CaTlVO4 (P212121)

The starting structure is that of SrTlVO4 (P212121), with Sr replaced by Ca.

VASP relaxed the atoms and the lattice in PBE+U, with PBE PAW potentials (O, Ca_pv, V_pv, Tl_d), a 520 eV cutoff, Gaussian smearing of 0.05 eV, U = 3.25 eV on V d and 4×3×2 k-points along the computed cell's own vectors. r2SCAN was run once at that geometry, with no U, from the same starting spins. The spins are collinear and spin–orbit coupling is left out, so no moment has an orbital part. An atom's moment is the part within a sphere round it, so the atoms' moments needn't add up to the cell's.

Computing times, on virtual CPUs of a shared Intel Xeon server
Method | k-points | Work | Runs | Total CPU time
PBE+U (VASP) | 4×3×2 | 1 cell of 28 atoms, relaxed | 4 | 3.5 h
r2SCAN (VASP) | 4×3×2 | 1 cell of 28 atoms, fixed geometry | 1 | 81 min
A total includes any relaxation, mostly from another method's geometry, and further runs for band edges, spin states, other properties or references, whose cells and meshes can differ.

The atoms moved far, or the cell changed much in shape, as it relaxed. So its bonds may not be those of the starting structure. The relaxed crystal lies within 0.1 Å of the higher symmetry Pnma. In a test of crystals so near a higher symmetry, about one in twenty had stopped over 1 meV per atom short of its minimum. The PBE+U formation energy is against the pure elements, each relaxed by the same method but with no U on V. It includes the fitted corrections of Wang et al. (2021) that the Materials Project uses: −0.687 eV for each O and −1.700 eV for each V. In a test on known compounds, such values lay typically 0.05 eV per atom from measured enthalpies, and over 0.18 in one case of ten. It doesn't show whether the crystal is stable against other compounds.

Property | Method and value
Net spin moment of the 28-atom cell | PBE+U gives 0.00 μB, r2SCAN gives 0.00 μB
Formation energy | PBE+U gives −2.498 eV/atom
Volume | PBE+U gives 16.35 Å³ per atom

In PBE+U the state given has no atom with a moment of 0.1 μB or more, and a gap at the computed k-points. Its spins started with sizes of 3 μB on V. The crystal was first relaxed from a start with parallel spins, and two other patterns of signs were then tried at that geometry. Both ended with much the same moments as the first. An order that wasn't tried may lie lower. The relaxation kept the symmetry of the atoms and their starting spins. Any distortions of under 0.02 Å were then averaged out.

The crystal is orthorhombic, P212121 (No. 19), with a = 5.842 Å, b = 7.718 Å, c = 10.153 Å. These and the sites are of the conventional cell, and the computed one has 28 atoms.

Element | Site | Position | Spin moment in PBE+U (μB) | Spin moment in r2SCAN (μB)
O | 4a | 0.2587, 0.5006, 0.1426 | 0.00 | 0.00
O | 4a | 0.4905, 0.0002, 0.0994 | 0.00 | 0.00
O | 4a | 0.8225, 0.3230, 0.1297 | 0.00 | 0.00
O | 4a | 0.1775, 0.1781, 0.3710 | 0.00 | 0.00
Ca | 4a | 0.0005, 0.2504, 0.7496 | 0.00 | 0.00
V | 4a | 0.0229, 0.0004, 0.4243 | 0.00 | 0.00
Tl | 4a | 0.0210, 0.5004, 0.4065 | 0.00 | 0.00